Relaxed structures: CaNiF6

In CaNiF6, every F atom was replaced by Cl or Br. Each began in the structure of CaNiF6, and the atoms and the lattice relaxed within its symmetry.

CaNiF6 (R-3), relaxed in LDA (GPAW):
{"group": "R-3", "cell": {"a": 4.838, "c": 13.734}, "sites": [["Ca", "3a", 0, 0, 0], ["F", "18f", 0.0195, 0.6263, 0.092], ["Ni", "3b", 0, 0, 0.5]]}

CaNiF6 (R-3), relaxed in SCAN+rVV10 (VASP):
{"group": "R-3", "cell": {"a": 4.93, "c": 13.956}, "sites": [["Ca", "3a", 0, 0, 0], ["F", "18f", 0.0248, 0.3939, 0.0927], ["Ni", "3b", 0, 0, 0.5]]}

CaNiF6 (R-3), relaxed in PBEsol+U (SIESTA):
{"group": "R-3", "cell": {"a": 4.909, "c": 13.902}, "sites": [["Ca", "3a", 0, 0, 0], ["F", "18f", 0.0199, 0.6266, 0.0922], ["Ni", "3b", 0, 0, 0.5]]}

CaNiCl6 (R-3), relaxed in PBEsol (VASP):
{"group": "R-3", "cell": {"a": 5.996, "c": 16.999}, "sites": [["Ca", "3a", 0, 0, 0], ["Cl", "18f", 0.0117, 0.6223, 0.0916], ["Ni", "3b", 0, 0, 0.5]]}

CaNiCl6 (R-3), relaxed in r2SCAN (VASP):
{"group": "R-3", "cell": {"a": 6.104, "c": 17.112}, "sites": [["Ca", "3a", 0, 0, 0], ["Cl", "18f", 0.0177, 0.6297, 0.0916], ["Ni", "3b", 0, 0, 0.5]]}

CaNiCl6 (R-3), relaxed in LDA (GPAW):
{"group": "R-3", "cell": {"a": 5.85, "c": 16.803}, "sites": [["Ca", "3a", 0, 0, 0], ["Cl", "18f", 0.0045, 0.6164, 0.0916], ["Ni", "3b", 0, 0, 0.5]]}

CaNiCl6 (R-3), relaxed in PBEsol+U (SIESTA):
{"group": "R-3", "cell": {"a": 5.951, "c": 16.776}, "sites": [["Ca", "3a", 0, 0, 0], ["Cl", "18f", 0.0035, 0.3913, 0.0909], ["Ni", "3b", 0, 0, 0.5]]}

CaNiBr6 (R-3), relaxed in PBEsol (VASP):
{"group": "R-3", "cell": {"a": 6.305, "c": 18.273}, "sites": [["Br", "18f", 0.0034, 0.6187, 0.0915], ["Ca", "3a", 0, 0, 0], ["Ni", "3b", 0, 0, 0.5]]}

CaNiBr6 (R-3), relaxed in r2SCAN (VASP):
{"group": "R-3", "cell": {"a": 6.472, "c": 18.304}, "sites": [["Br", "18f", 0.0127, 0.3837, 0.091], ["Ca", "3a", 0, 0, 0], ["Ni", "3b", 0, 0, 0.5]]}

CaNiBr6 (R-3), relaxed in LDA (GPAW):
{"group": "R-3", "cell": {"a": 6.184, "c": 18.061}, "sites": [["Br", "18f", 0.001, 0.3836, 0.9085], ["Ca", "3a", 0, 0, 0], ["Ni", "3b", 0, 0, 0.5]]}

CaNiBr6 (R-3), relaxed in SCAN+rVV10 (VASP):
{"group": "R-3", "cell": {"a": 6.397, "c": 18.209}, "sites": [["Br", "18f", 0.0089, 0.3831, 0.091], ["Ca", "3a", 0, 0, 0], ["Ni", "3b", 0, 0, 0.5]]}

CaNiBr6 (R-3), relaxed in PBEsol+U (SIESTA):
{"group": "R-3", "cell": {"a": 6.287, "c": 17.926}, "sites": [["Br", "18f", 0.0016, 0.3878, 0.9092], ["Ca", "3a", 0, 0, 0], ["Ni", "3b", 0, 0, 0.5]]}
